Relaxed structures: VMo4Si10

Hydrostatic pressure was applied to VMo4Si10. The atoms and the lattice relaxed at each pressure.

VMo4Si10 (I4/mmm), relaxed in revTPSS (VASP):
{"group": "I4/mmm", "cell": {"a": 3.172, "c": 39.133}, "sites": [["Mo", "4e", 0, 0, 0.1999], ["Mo", "4e", 0, 0, 0.4005], ["Si", "4e", 0, 0, 0.0652], ["Si", "4e", 0, 0, 0.1323], ["Si", "4e", 0, 0, 0.267], ["Si", "4e", 0, 0, 0.3337], ["Si", "4e", 0, 0, 0.4683], ["V", "2a", 0, 0, 0]]}

VMo4Si10 (I4/mmm), at 2.5 GPa, relaxed in PBEsol (Quantum ESPRESSO):
{"group": "I4/mmm", "cell": {"a": 3.16, "c": 38.93}, "sites": [["Mo", "4e", 0, 0, 0.1999], ["Mo", "4e", 0, 0, 0.4004], ["Si", "4e", 0, 0, 0.0653], ["Si", "4e", 0, 0, 0.1323], ["Si", "4e", 0, 0, 0.267], ["Si", "4e", 0, 0, 0.3336], ["Si", "4e", 0, 0, 0.4683], ["V", "2a", 0, 0, 0]]}

VMo4Si10 (I4/mmm), at 5 GPa, relaxed in PBEsol (Quantum ESPRESSO):
{"group": "I4/mmm", "cell": {"a": 3.147, "c": 38.809}, "sites": [["Mo", "4e", 0, 0, 0.1998], ["Mo", "4e", 0, 0, 0.4005], ["Si", "4e", 0, 0, 0.0652], ["Si", "4e", 0, 0, 0.1323], ["Si", "4e", 0, 0, 0.267], ["Si", "4e", 0, 0, 0.3336], ["Si", "4e", 0, 0, 0.4683], ["V", "2a", 0, 0, 0]]}

VMo4Si10 (I4/mmm), at 7.5 GPa, relaxed in PBEsol (Quantum ESPRESSO):
{"group": "I4/mmm", "cell": {"a": 3.135, "c": 38.693}, "sites": [["Mo", "4e", 0, 0, 0.1998], ["Mo", "4e", 0, 0, 0.4005], ["Si", "4e", 0, 0, 0.0652], ["Si", "4e", 0, 0, 0.1323], ["Si", "4e", 0, 0, 0.267], ["Si", "4e", 0, 0, 0.3337], ["Si", "4e", 0, 0, 0.4683], ["V", "2a", 0, 0, 0]]}

VMo4Si10 (I4/mmm), at 7.5 GPa, relaxed in revTPSS (VASP):
{"group": "I4/mmm", "cell": {"a": 3.135, "c": 38.774}, "sites": [["Mo", "4e", 0, 0, 0.1998], ["Mo", "4e", 0, 0, 0.4005], ["Si", "4e", 0, 0, 0.065], ["Si", "4e", 0, 0, 0.1324], ["Si", "4e", 0, 0, 0.2669], ["Si", "4e", 0, 0, 0.3338], ["Si", "4e", 0, 0, 0.4683], ["V", "2a", 0, 0, 0]]}
